Relaxed structures: HfTi3S8

In HfTi3S8, every Hf atom was replaced by Zr or Sn. Each began in the structure of HfTi3S8, and the atoms and the lattice relaxed within its symmetry.

HfTi3S8 (R-3m), relaxed in r2SCAN+D3(BJ) (VASP):
{"group": "R-3m", "cell": {"a": 6.929, "c": 17.691}, "sites": [["Hf", "3a", 0, 0, 0], ["S", "6c", 0, 0, 0.255], ["S", "18h", 0.0103, 0.5051, 0.2531], ["Ti", "9e", 0, 0.5, 0]]}

HfTi3S8 (R-3m), relaxed in rev-vdW-DF2 (VASP):
{"group": "R-3m", "cell": {"a": 6.903, "c": 17.706}, "sites": [["Hf", "3a", 0, 0, 0], ["S", "6c", 0, 0, 0.2541], ["S", "18h", 0.0107, 0.5054, 0.252], ["Ti", "9e", 0, 0.5, 0]]}

SnTi3S8 (R-3m), relaxed in rev-vdW-DF2 (VASP):
{"group": "R-3m", "cell": {"a": 6.973, "c": 17.582}, "sites": [["S", "6c", 0, 0, 0.2541], ["S", "18h", 0.0159, 0.5079, 0.2512], ["Sn", "3a", 0, 0, 0], ["Ti", "9e", 0, 0.5, 0]]}
